Relaxed structures: CoTiO3

Biaxial strain was applied to CoTiO3 in the (10-10) plane. Positive strain is tensile. The atoms and the rest of the lattice relaxed, so that the only stress is the imposed one.

CoTiO3 (R-3), -3% biaxial strain in the (10-10) plane, spin-polarized, relaxed in PBE:
{"group": "P-1", "cell": {"a": 4.911, "b": 5.139, "c": 5.361, "alpha": 62.37, "beta": 62.75, "gamma": 61.5}, "sites": [["Co", "2i", 0.3465, 0.3562, 0.9392], ["O", "2i", 0.0553, 0.7701, 0.7429], ["O", "2i", 0.2366, 0.5579, 0.2624], ["O", "2i", 0.4413, 0.0481, 0.7445], ["Ti", "2i", 0.1401, 0.1518, 0.5666]]}

CoTiO3 (R-3), -1.5% biaxial strain in the (10-10) plane, spin-polarized, relaxed in PBE:
{"group": "P-1", "cell": {"a": 4.987, "b": 5.099, "c": 5.434, "alpha": 62.49, "beta": 62.69, "gamma": 60.75}, "sites": [["Co", "2i", 0.3505, 0.3539, 0.9406], ["O", "2i", 0.0543, 0.7692, 0.7412], ["O", "2i", 0.2339, 0.56, 0.2614], ["O", "2i", 0.44, 0.0511, 0.7417], ["Ti", "2i", 0.1423, 0.1482, 0.566]]}

CoTiO3 (R-3), +1.5% biaxial strain in the (10-10) plane, spin-polarized, relaxed in PBE:
{"group": "P-1", "cell": {"a": 5.03, "b": 5.032, "c": 5.55, "alpha": 63.36, "beta": 63.37, "gamma": 61.42}, "sites": [["Co", "2i", 0.3495, 0.3535, 0.9452], ["O", "2i", 0.0524, 0.7707, 0.7402], ["O", "2i", 0.2306, 0.5638, 0.2623], ["O", "2i", 0.4403, 0.054, 0.7376], ["Ti", "2i", 0.1458, 0.1473, 0.5658]]}

CoTiO3 (R-3), +3% biaxial strain in the (10-10) plane, spin-polarized, relaxed in PBE:
{"group": "P-1", "cell": {"a": 4.999, "b": 5.006, "c": 5.595, "alpha": 64.08, "beta": 64.1, "gamma": 62.83}, "sites": [["Co", "2i", 0.3474, 0.3547, 0.9484], ["O", "2i", 0.0503, 0.7734, 0.7409], ["O", "2i", 0.2299, 0.5653, 0.2638], ["O", "2i", 0.4418, 0.055, 0.7356], ["Ti", "2i", 0.1467, 0.1495, 0.5664]]}

CoTiO3 (R-3), +3% biaxial strain in the (10-10) plane, other dimensions held, spin-polarized, relaxed in PBE:
{"group": "P-1", "cell": {"a": 5.102, "b": 5.102, "c": 5.625, "alpha": 63.47, "beta": 63.47, "gamma": 61.48}, "sites": [["Co", "2i", 0.3537, 0.3507, 0.9438], ["O", "2i", 0.0545, 0.4382, 0.7359], ["O", "2i", 0.225, 0.9494, 0.2613], ["O", "2i", 0.4359, 0.7727, 0.7364], ["Ti", "2i", 0.1468, 0.1445, 0.568]]}
